Relaxed structures: In2Al5As4P3

Biaxial strain was applied to In2Al5As4P3 in the (0001) plane. Positive strain is tensile. Indices refer to the conventional cell of the ordered crystal (R3m). The atoms and the rest of the lattice relaxed, so that the only stress is the imposed one.

In2Al5As4P3 (R3m), -1% biaxial strain in the (0001) plane, relaxed in r2SCAN:
{"group": "R3m", "cell": {"a": 3.995, "c": 69.775}, "sites": [["Al", "3a", 0, 0, 0.1434], ["Al", "3a", 0, 0, 0.2846], ["Al", "3a", 0, 0, 0.5708], ["Al", "3a", 0, 0, 0.7154], ["Al", "3a", 0, 0, 0.8571], ["As", "3a", 0, 0, 0.2494], ["As", "3a", 0, 0, 0.5356], ["As", "3a", 0, 0, 0.6805], ["As", "3a", 0, 0, 0.8219], ["In", "3a", 0, 0, 0.4291], ["In", "3a", 0, 0, 0.9983], ["P", "3a", 0, 0, 0.1096], ["P", "3a", 0, 0, 0.3924], ["P", "3a", 0, 0, 0.9617]]}

In2Al5As4P3 (R3m), -1% biaxial strain in the (0001) plane, relaxed in PBEsol:
{"group": "R3m", "cell": {"a": 3.988, "c": 69.627}, "sites": [["Al", "3a", 0, 0, 0.143], ["Al", "3a", 0, 0, 0.2845], ["Al", "3a", 0, 0, 0.4291], ["Al", "3a", 0, 0, 0.7152], ["Al", "3a", 0, 0, 0.8568], ["As", "3a", 0, 0, 0.1782], ["As", "3a", 0, 0, 0.3195], ["As", "3a", 0, 0, 0.4644], ["As", "3a", 0, 0, 0.7505], ["In", "3a", 0, 0, 0.0017], ["In", "3a", 0, 0, 0.5709], ["P", "3a", 0, 0, 0.0382], ["P", "3a", 0, 0, 0.6075], ["P", "3a", 0, 0, 0.8906]]}

In2Al5As4P3 (R3m), -0.5% biaxial strain in the (0001) plane, relaxed in r2SCAN:
{"group": "R3m", "cell": {"a": 4.015, "c": 69.593}, "sites": [["Al", "3a", 0, 0, 0.1434], ["Al", "3a", 0, 0, 0.2847], ["Al", "3a", 0, 0, 0.5709], ["Al", "3a", 0, 0, 0.7155], ["Al", "3a", 0, 0, 0.8571], ["As", "3a", 0, 0, 0.2493], ["As", "3a", 0, 0, 0.5356], ["As", "3a", 0, 0, 0.6804], ["As", "3a", 0, 0, 0.8218], ["In", "3a", 0, 0, 0.4292], ["In", "3a", 0, 0, 0.9984], ["P", "3a", 0, 0, 0.1096], ["P", "3a", 0, 0, 0.3924], ["P", "3a", 0, 0, 0.9617]]}

In2Al5As4P3 (R3m), -0.5% biaxial strain in the (0001) plane, relaxed in PBEsol:
{"group": "R3m", "cell": {"a": 4.009, "c": 69.427}, "sites": [["Al", "3a", 0, 0, 0.1429], ["Al", "3a", 0, 0, 0.2844], ["Al", "3a", 0, 0, 0.429], ["Al", "3a", 0, 0, 0.7151], ["Al", "3a", 0, 0, 0.8567], ["As", "3a", 0, 0, 0.1783], ["As", "3a", 0, 0, 0.3196], ["As", "3a", 0, 0, 0.4644], ["As", "3a", 0, 0, 0.7505], ["In", "3a", 0, 0, 0.0016], ["In", "3a", 0, 0, 0.5709], ["P", "3a", 0, 0, 0.0382], ["P", "3a", 0, 0, 0.6076], ["P", "3a", 0, 0, 0.8906]]}

In2Al5As4P3 (R3m), +0.5% biaxial strain in the (0001) plane, relaxed in r2SCAN:
{"group": "R3m", "cell": {"a": 4.056, "c": 69.236}, "sites": [["Al", "3a", 0, 0, 0.1435], ["Al", "3a", 0, 0, 0.2848], ["Al", "3a", 0, 0, 0.571], ["Al", "3a", 0, 0, 0.7156], ["Al", "3a", 0, 0, 0.8572], ["As", "3a", 0, 0, 0.2492], ["As", "3a", 0, 0, 0.5355], ["As", "3a", 0, 0, 0.6803], ["As", "3a", 0, 0, 0.8217], ["In", "3a", 0, 0, 0.4294], ["In", "3a", 0, 0, 0.9986], ["P", "3a", 0, 0, 0.1094], ["P", "3a", 0, 0, 0.3923], ["P", "3a", 0, 0, 0.9616]]}

In2Al5As4P3 (R3m), +0.5% biaxial strain in the (0001) plane, relaxed in PBEsol:
{"group": "R3m", "cell": {"a": 4.049, "c": 69.037}, "sites": [["Al", "3a", 0, 0, 0.1434], ["Al", "3a", 0, 0, 0.285], ["Al", "3a", 0, 0, 0.5711], ["Al", "3a", 0, 0, 0.7157], ["Al", "3a", 0, 0, 0.8572], ["As", "3a", 0, 0, 0.2493], ["As", "3a", 0, 0, 0.5355], ["As", "3a", 0, 0, 0.6803], ["As", "3a", 0, 0, 0.8216], ["In", "3a", 0, 0, 0.4293], ["In", "3a", 0, 0, 0.9986], ["P", "3a", 0, 0, 0.1092], ["P", "3a", 0, 0, 0.3923], ["P", "3a", 0, 0, 0.9617]]}

In2Al5As4P3 (R3m), +1% biaxial strain in the (0001) plane, relaxed in r2SCAN:
{"group": "R3m", "cell": {"a": 4.076, "c": 69.063}, "sites": [["Al", "3a", 0, 0, 0.1435], ["Al", "3a", 0, 0, 0.2848], ["Al", "3a", 0, 0, 0.571], ["Al", "3a", 0, 0, 0.7156], ["Al", "3a", 0, 0, 0.8572], ["As", "3a", 0, 0, 0.2492], ["As", "3a", 0, 0, 0.5354], ["As", "3a", 0, 0, 0.6803], ["As", "3a", 0, 0, 0.8216], ["In", "3a", 0, 0, 0.4294], ["In", "3a", 0, 0, 0.9986], ["P", "3a", 0, 0, 0.1094], ["P", "3a", 0, 0, 0.3923], ["P", "3a", 0, 0, 0.9616]]}

In2Al5As4P3 (R3m), +1% biaxial strain in the (0001) plane, relaxed in PBEsol:
{"group": "R3m", "cell": {"a": 4.069, "c": 68.847}, "sites": [["Al", "3a", 0, 0, 0.1434], ["Al", "3a", 0, 0, 0.285], ["Al", "3a", 0, 0, 0.5711], ["Al", "3a", 0, 0, 0.7157], ["Al", "3a", 0, 0, 0.8572], ["As", "3a", 0, 0, 0.2493], ["As", "3a", 0, 0, 0.5354], ["As", "3a", 0, 0, 0.6802], ["As", "3a", 0, 0, 0.8215], ["In", "3a", 0, 0, 0.4294], ["In", "3a", 0, 0, 0.9987], ["P", "3a", 0, 0, 0.1092], ["P", "3a", 0, 0, 0.3923], ["P", "3a", 0, 0, 0.9617]]}

In2Al5As4P3 (R3m), +1% biaxial strain in the (0001) plane, other dimensions held, relaxed in r2SCAN:
{"group": "R3m", "cell": {"a": 4.076, "c": 69.414}, "sites": [["Al", "3a", 0, 0, 0.1435], ["Al", "3a", 0, 0, 0.2848], ["Al", "3a", 0, 0, 0.571], ["Al", "3a", 0, 0, 0.7156], ["Al", "3a", 0, 0, 0.8572], ["As", "3a", 0, 0, 0.2492], ["As", "3a", 0, 0, 0.5354], ["As", "3a", 0, 0, 0.6803], ["As", "3a", 0, 0, 0.8217], ["In", "3a", 0, 0, 0.4294], ["In", "3a", 0, 0, 0.9986], ["P", "3a", 0, 0, 0.1094], ["P", "3a", 0, 0, 0.3923], ["P", "3a", 0, 0, 0.9616]]}

In2Al5As4P3 (R3m), +1% biaxial strain in the (0001) plane, other dimensions held, relaxed in PBEsol:
{"group": "R3m", "cell": {"a": 4.069, "c": 69.231}, "sites": [["Al", "3a", 0, 0, 0.1433], ["Al", "3a", 0, 0, 0.285], ["Al", "3a", 0, 0, 0.5711], ["Al", "3a", 0, 0, 0.7157], ["Al", "3a", 0, 0, 0.8572], ["As", "3a", 0, 0, 0.2493], ["As", "3a", 0, 0, 0.5354], ["As", "3a", 0, 0, 0.6803], ["As", "3a", 0, 0, 0.8215], ["In", "3a", 0, 0, 0.4293], ["In", "3a", 0, 0, 0.9986], ["P", "3a", 0, 0, 0.1092], ["P", "3a", 0, 0, 0.3923], ["P", "3a", 0, 0, 0.9617]]}
